Relaxed structures: SnSiO4

A uniaxial stress strained SnSiO4 along [001]. Positive strain is tensile. Indices refer to the conventional cell of the ordered crystal (C2). The atoms and the rest of the lattice relaxed, so that the only stress is the imposed one.

SnSiO4 (C2), unstable to distortion according to a learned potential, relaxed in PBEsol (VASP):
{"group": "C2", "cell": {"a": 5.252, "b": 9.313, "c": 8.906, "beta": 90.86}, "sites": [["O", "2a", 0, 0.3659, 0], ["O", "2b", 0, 0.648, 0.5], ["O", "4c", 0.133, 0.6904, 0.7867], ["O", "4c", 0.1881, 0.2918, 0.6692], ["O", "4c", 0.2463, 0.5143, 0.2784], ["Si", "4c", 0.1042, 0.6615, 0.3307], ["Sn", "4c", 0.101, 0.335, 0.2052]]}

SnSiO4 (C2), unstable to distortion according to a learned potential, relaxed in PBE (SIESTA):
{"group": "C2", "cell": {"a": 5.149, "b": 9.334, "c": 8.811, "beta": 91.64}, "sites": [["O", "2a", 0, 0.3913, 0], ["O", "2b", 0, 0.6397, 0.5], ["O", "4c", 0.1101, 0.6836, 0.7992], ["O", "4c", 0.1724, 0.2949, 0.6562], ["O", "4c", 0.2134, 0.0134, 0.7162], ["Si", "4c", 0.1238, 0.6582, 0.332], ["Sn", "4c", 0.1181, 0.3345, 0.206]]}

SnSiO4 (C2), +1% uniaxial strain along [001], relaxed in PBEsol (VASP):
{"group": "C2", "cell": {"a": 5.258, "b": 9.273, "c": 8.996, "beta": 91.02}, "sites": [["O", "2a", 0, 0.3655, 0], ["O", "2b", 0, 0.6495, 0.5], ["O", "4c", 0.1434, 0.688, 0.7834], ["O", "4c", 0.1974, 0.2937, 0.6729], ["O", "4c", 0.2398, 0.5141, 0.2791], ["Si", "4c", 0.0976, 0.6617, 0.3311], ["Sn", "4c", 0.094, 0.3349, 0.2046]]}

SnSiO4 (C2), +1% uniaxial strain along [001], relaxed in PBE (SIESTA):
{"group": "C2", "cell": {"a": 5.154, "b": 9.3, "c": 8.892, "beta": 92.04}, "sites": [["O", "2a", 0, 0.3911, 0], ["O", "2b", 0, 0.6421, 0.5], ["O", "4c", 0.1176, 0.6817, 0.797], ["O", "4c", 0.1778, 0.2961, 0.6586], ["O", "4c", 0.2185, 0.0129, 0.7146], ["Si", "4c", 0.1193, 0.6584, 0.3326], ["Sn", "4c", 0.1125, 0.3342, 0.2058]]}

SnSiO4 (C2), +2% uniaxial strain along [001], relaxed in PBEsol (VASP):
{"group": "C2", "cell": {"a": 5.268, "b": 9.232, "c": 9.085, "beta": 91.26}, "sites": [["O", "2a", 0, 0.3658, 0], ["O", "2b", 0, 0.6517, 0.5], ["O", "4c", 0.1562, 0.6851, 0.7797], ["O", "4c", 0.2092, 0.2958, 0.6778], ["O", "4c", 0.2318, 0.5137, 0.2801], ["Si", "4c", 0.0895, 0.662, 0.3312], ["Sn", "4c", 0.0855, 0.3346, 0.2041]]}

SnSiO4 (C2), +2% uniaxial strain along [001], relaxed in PBE (SIESTA):
{"group": "C2", "cell": {"a": 5.162, "b": 9.257, "c": 8.981, "beta": 92.42}, "sites": [["O", "2a", 0, 0.3911, 0], ["O", "2b", 0, 0.6447, 0.5], ["O", "4c", 0.1268, 0.6794, 0.7944], ["O", "4c", 0.1853, 0.2978, 0.6617], ["O", "4c", 0.2245, 0.0124, 0.7131], ["Si", "4c", 0.1136, 0.6586, 0.3331], ["Sn", "4c", 0.1058, 0.3339, 0.2054]]}

SnSiO4 (C2), +3% uniaxial strain along [001], relaxed in PBEsol (VASP):
{"group": "C2", "cell": {"a": 5.275, "b": 9.194, "c": 9.173, "beta": 91.27}, "sites": [["O", "2a", 0, 0.3645, 0], ["O", "2b", 0, 0.6531, 0.5], ["O", "4c", 0.1678, 0.6829, 0.7758], ["O", "4c", 0.2204, 0.2978, 0.6823], ["O", "4c", 0.2243, 0.5137, 0.2801], ["Si", "4c", 0.0819, 0.6623, 0.3314], ["Sn", "4c", 0.0778, 0.3345, 0.2034]]}

SnSiO4 (C2), +3% uniaxial strain along [001], relaxed in PBE (SIESTA):
{"group": "C2", "cell": {"a": 5.169, "b": 9.211, "c": 9.069, "beta": 92.79}, "sites": [["O", "2a", 0, 0.3912, 0], ["O", "2b", 0, 0.6472, 0.5], ["O", "4c", 0.1365, 0.6768, 0.7917], ["O", "4c", 0.1935, 0.2996, 0.6651], ["O", "4c", 0.2306, 0.0119, 0.7116], ["Si", "4c", 0.1077, 0.6589, 0.3335], ["Sn", "4c", 0.099, 0.3337, 0.2049]]}

SnSiO4 (C2), +3% uniaxial strain along [001], other dimensions held, relaxed in PBEsol (VASP):
{"group": "C2", "cell": {"a": 5.252, "b": 9.311, "c": 9.175, "beta": 90.87}, "sites": [["O", "2a", 0, 0.3631, 0], ["O", "2b", 0, 0.6499, 0.5], ["O", "4c", 0.1678, 0.6855, 0.775], ["O", "4c", 0.2188, 0.2954, 0.6809], ["O", "4c", 0.2219, 0.5148, 0.2774], ["Si", "4c", 0.0818, 0.6618, 0.3311], ["Sn", "4c", 0.0787, 0.336, 0.2033]]}

SnSiO4 (C2), +3% uniaxial strain along [001], other dimensions held, relaxed in PBE (SIESTA):
{"group": "C2", "cell": {"a": 5.148, "b": 9.341, "c": 9.068, "beta": 91.62}, "sites": [["O", "2a", 0, 0.3889, 0], ["O", "2b", 0, 0.6411, 0.5], ["O", "4c", 0.1327, 0.6807, 0.7909], ["O", "4c", 0.1904, 0.2968, 0.6629], ["O", "4c", 0.2309, 0.0136, 0.7172], ["Si", "4c", 0.1087, 0.6585, 0.3327], ["Sn", "4c", 0.1021, 0.3355, 0.2044]]}
